MoCrO6 (Amm2)

MoCrO6 was built from WCrO6 (Pm; itself made from CrO3 by substitution) by replacing W by Mo.

How was it computed?
rev-vdW-DF2: plane-wave DFT (VASP), gave the structure
SCAN: meta-GGA DFT (VASP), at the rev-vdW-DF2 geometry

Computing times, on virtual CPUs of a shared server
Method | k-points | One run
rev-vdW-DF2 (VASP) | 9×5×9 | 2.4 min on 4 CPUs
SCAN (VASP) | 9×5×9 | 5.1 min on 2 CPUs
One run is the wall time to compute the 8-atom cell from scratch, at fixed geometry with those k-points, plus any analysis of its bands, orbitals and charges, which differs between methods.

A machine-learned potential finds that this structure, once disturbed, distorts and gains at least 10 meV per atom. The properties listed below are for a state with no moment on Cr. In rev-vdW-DF2, the conduction edge lies off the points of symmetry and was only roughly located, which at times puts the electron mass 10% or more off.

What does the calculation predict?
Property | rev-vdW-DF2 | SCAN
Band gap (eV) | 1.43 | 1.58
Formation energy (eV/atom) | −1.858 | n/a
Volume per atom (Å³) | 14.02 | n/a
Harmonic-mean electron mass (m_e) | 0.885 | n/a
Harmonic-mean hole mass (m_e) | 1.54 | n/a

In rev-vdW-DF2 the gap is indirect; the valence edge is mainly O p; the conduction edge is mainly Cr d and Mo d.

Where are the atoms?
The crystal is orthorhombic (Amm2). Its primitive cell in POSCAR format:
MoCrO6
1.0
3.8915 0 1.0408
0 6.9138 0
-1.0172 0 3.8977
O Cr Mo
6 1 1
Direct
0.1327 0 0.0057
0.6046 0 0.4776
0.5892 0.5 0.466
0.1443 0.5 0.0211
0.6571 0.2632 0.9532
0.6571 0.7368 0.9532
0.5354 0.5 0.0749
0.5621 0 0.0482

Cr has 4 O at 1.59 to 1.78 Å; Mo has 6 O at 1.74 to 2.30 Å.